Relaxed structures: MnCN2

In MnCN2, every C atom was replaced by Si or Ge. Each began in the structure of MnCN2, and the atoms and the lattice relaxed within its symmetry.

MnCN2 (P63/mmc), spin-polarized, not the ground state, relaxed in rMS-RPBEl (VASP):
{"group": "P6_3/mmc", "cell": {"a": 3.404, "c": 9.575}, "sites": [["C", "2c", "1/3", "2/3", 0.25], ["Mn", "2a", 0, 0, 0], ["N", "4f", "1/3", "2/3", 0.1207]]}

MnCN2 (P63/mmc), spin-polarized, not the ground state, relaxed in HISS (our DFT code):
{"group": "P6_3/mmc", "cell": {"a": 3.373, "c": 9.51}, "sites": [["C", "2c", "1/3", "2/3", 0.25], ["Mn", "2a", 0, 0, 0], ["N", "4f", "1/3", "2/3", 0.1224]]}

MnSiN2 (P63/mmc), spin-polarized, not the ground state, unstable to distortion according to a learned potential, relaxed in PBEsol (our DFT code):
{"group": "P6_3/mmc", "cell": {"a": 2.81, "c": 11.346}, "sites": [["Mn", "2a", 0, 0, 0], ["N", "4f", "1/3", "2/3", 0.0947], ["Si", "2c", "1/3", "2/3", 0.25]]}

MnSiN2 (P63/mmc), spin-polarized, not the ground state, unstable to distortion according to a learned potential, relaxed in rMS-RPBEl (VASP):
{"group": "P6_3/mmc", "cell": {"a": 2.883, "c": 11.286}, "sites": [["Mn", "2a", 0, 0, 0], ["N", "4f", "1/3", "2/3", 0.0941], ["Si", "2c", "1/3", "2/3", 0.25]]}

MnSiN2 (P63/mmc), spin-polarized, not the ground state, unstable to distortion according to a learned potential, relaxed in HSE06 (our DFT code):
{"group": "P6_3/mmc", "cell": {"a": 2.874, "c": 11.159}, "sites": [["Mn", "2a", 0, 0, 0], ["N", "4f", "1/3", "2/3", 0.0936], ["Si", "2c", "1/3", "2/3", 0.25]]}

MnSiN2 (P63/mmc), spin-polarized, not the ground state, unstable to distortion according to a learned potential, relaxed in HISS (our DFT code):
{"group": "P6_3/mmc", "cell": {"a": 2.862, "c": 11.097}, "sites": [["Mn", "2a", 0, 0, 0], ["N", "4f", "1/3", "2/3", 0.0935], ["Si", "2c", "1/3", "2/3", 0.25]]}

MnGeN2 (P63/mmc), spin-polarized, relaxed in r2SCAN (our DFT code):
{"group": "P6_3/mmc", "cell": {"a": 2.911, "c": 11.672}, "sites": [["Ge", "2c", "1/3", "2/3", 0.25], ["Mn", "2a", 0, 0, 0], ["N", "4f", "1/3", "2/3", 0.0876]]}

MnGeN2 (P63/mmc), spin-polarized, relaxed in rMS-RPBEl (VASP):
{"group": "P6_3/mmc", "cell": {"a": 2.924, "c": 11.72}, "sites": [["Ge", "2c", "1/3", "2/3", 0.25], ["Mn", "2a", 0, 0, 0], ["N", "4f", "1/3", "2/3", 0.0872]]}

MnGeN2 (P63/mmc), spin-polarized, relaxed in HSE06 (our DFT code):
{"group": "P6_3/mmc", "cell": {"a": 2.914, "c": 11.575}, "sites": [["Ge", "2c", "1/3", "2/3", 0.25], ["Mn", "2a", 0, 0, 0], ["N", "4f", "1/3", "2/3", 0.0877]]}

MnGeN2 (P63/mmc), spin-polarized, relaxed in HISS (our DFT code):
{"group": "P6_3/mmc", "cell": {"a": 2.9, "c": 11.499}, "sites": [["Ge", "2c", "1/3", "2/3", 0.25], ["Mn", "2a", 0, 0, 0], ["N", "4f", "1/3", "2/3", 0.088]]}

MnSiN2 (P63/mmc), held on the lattice of MnCN2, spin-polarized, relaxed in r2SCAN (our DFT code):
{"group": "P6_3/mmc", "cell": {"a": 3.345, "c": 9.543}, "sites": [["Mn", "2a", 0, 0, 0], ["N", "4f", "1/3", "2/3", 0.0796], ["Si", "2c", "1/3", "2/3", 0.25]]}

MnSiN2 (P63/mmc), held on the lattice of MnCN2, spin-polarized, relaxed in PBEsol (our DFT code):
{"group": "P6_3/mmc", "cell": {"a": 3.284, "c": 9.52}, "sites": [["Mn", "2a", 0, 0, 0], ["N", "4f", "1/3", "2/3", 0.0767], ["Si", "2c", "1/3", "2/3", 0.25]]}

MnSiN2 (P63/mmc), held on the lattice of MnCN2, spin-polarized, relaxed in rMS-RPBEl (VASP):
{"group": "P6_3/mmc", "cell": {"a": 3.404, "c": 9.575}, "sites": [["Mn", "2a", 0, 0, 0], ["N", "4f", "1/3", "2/3", 0.0781], ["Si", "2c", "1/3", "2/3", 0.25]]}

MnSiN2 (P63/mmc), held on the lattice of MnCN2, spin-polarized, relaxed in HSE06 (our DFT code) (doubtful):
{"group": "P6_3/mmc", "cell": {"a": 3.379, "c": 9.525}, "sites": [["Mn", "2a", 0, 0, 0], ["N", "4f", "1/3", "2/3", 0.0842], ["Si", "2c", "1/3", "2/3", 0.25]]}

MnSiN2 (P63/mmc), held on the lattice of MnCN2, spin-polarized, relaxed in HISS (our DFT code) (doubtful):
{"group": "P6_3/mmc", "cell": {"a": 3.373, "c": 9.51}, "sites": [["Mn", "2a", 0, 0, 0], ["N", "4f", "1/3", "2/3", 0.0882], ["Si", "2c", "1/3", "2/3", 0.25]]}
